Relaxed structures: Ni2TlS2

Films of Ni2TlS2 with (101) faces were cut to different thicknesses. Each has the bulk's composition, and bare surfaces. The in-plane lattice was held at the bulk's, and all atoms relaxed.

The (101) surface of Ni2TlS2 (I4/mmm), 3.6 Å film, relaxed in PBEsol (VASP):
5
Lattice="3.7181 0 0 -1.8591 6.5383 0 0 0 15.4677" pbc="T T F"
S 1.859 1.34 6.492
Ni 0 2.087 7.026
Tl 1.859 5.488 7.734
Ni 1.859 2.35 8.442
S 0 3.098 8.976

The (101) surface of Ni2TlS2 (I4/mmm), 3.6 Å film, relaxed in LDA (CP2K):
5
Lattice="3.6509 0 0 -1.8254 6.5428 0 0 0 15.4677" pbc="T T F"
S 1.825 1.333 6.492
Ni 0 2.103 7.032
Tl 1.825 5.492 7.734
Ni 1.825 2.338 8.436
S 0 3.108 8.976

The (101) surface of Ni2TlS2 (I4/mmm), 7.1 Å film, relaxed in PBEsol (VASP):
10
Lattice="3.7181 0 0 -1.8591 6.5383 0 0 0 19.0289" pbc="T T F"
S 1.859 1.467 6.386
Ni 0 2.122 7.076
Tl 1.859 5.733 7.614
Ni 1.859 2.069 8.644
S 0 3.13 8.993
S 1.859 0.257 10.036
Ni 0 1.318 10.385
Tl 1.859 4.192 11.415
Ni 1.859 1.265 11.953
S 0 1.92 12.643

The (101) surface of Ni2TlS2 (I4/mmm), 7.1 Å film, relaxed in LDA (CP2K):
10
Lattice="3.6509 0 0 -1.8254 6.5428 0 0 0 19.0289" pbc="T T F"
S 1.825 1.405 6.422
Ni 0 2.048 7.143
Tl 1.825 5.689 7.649
Ni 1.825 2.055 8.684
S 0 3.153 8.993
S 1.825 0.237 10.036
Ni 0 1.334 10.345
Tl 1.825 4.243 11.38
Ni 1.825 1.341 11.886
S 0 1.985 12.607

The (101) surface of Ni2TlS2 (I4/mmm), 10.7 Å film, relaxed in PBEsol (VASP):
15
Lattice="3.7181 0 0 -1.8591 6.5383 0 0 0 22.5902" pbc="T T F"
S 1.859 1.574 6.385
Ni 0 2.144 7.133
Tl 1.859 5.826 7.623
Ni 1.859 2.126 8.69
S 0 3.229 8.99
S 1.859 0.293 10.128
Ni 0 1.457 10.304
Tl 1.859 4.437 11.295
Ni 1.859 0.88 12.286
S 0 2.043 12.463
S 0 5.646 13.6
Ni 0 0.211 13.9
Tl 1.859 3.049 14.967
Ni 1.859 0.193 15.458
S 0 0.762 16.206

The (101) surface of Ni2TlS2 (I4/mmm), 10.7 Å film, relaxed in LDA (CP2K):
15
Lattice="3.6509 0 0 -1.8254 6.5428 0 0 0 22.5902" pbc="T T F"
S 1.825 1.514 6.431
Ni 0 2.075 7.215
Tl 1.825 5.787 7.67
Ni 1.825 2.099 8.745
S 0 3.235 9.019
S 1.825 0.284 10.145
Ni 0 1.462 10.309
Tl 1.825 4.441 11.295
Ni 1.825 0.877 12.281
S 0 2.054 12.445
S 0 5.646 13.571
Ni 0 0.24 13.846
Tl 1.825 3.094 14.92
Ni 1.825 0.264 15.376
S 0 0.824 16.16
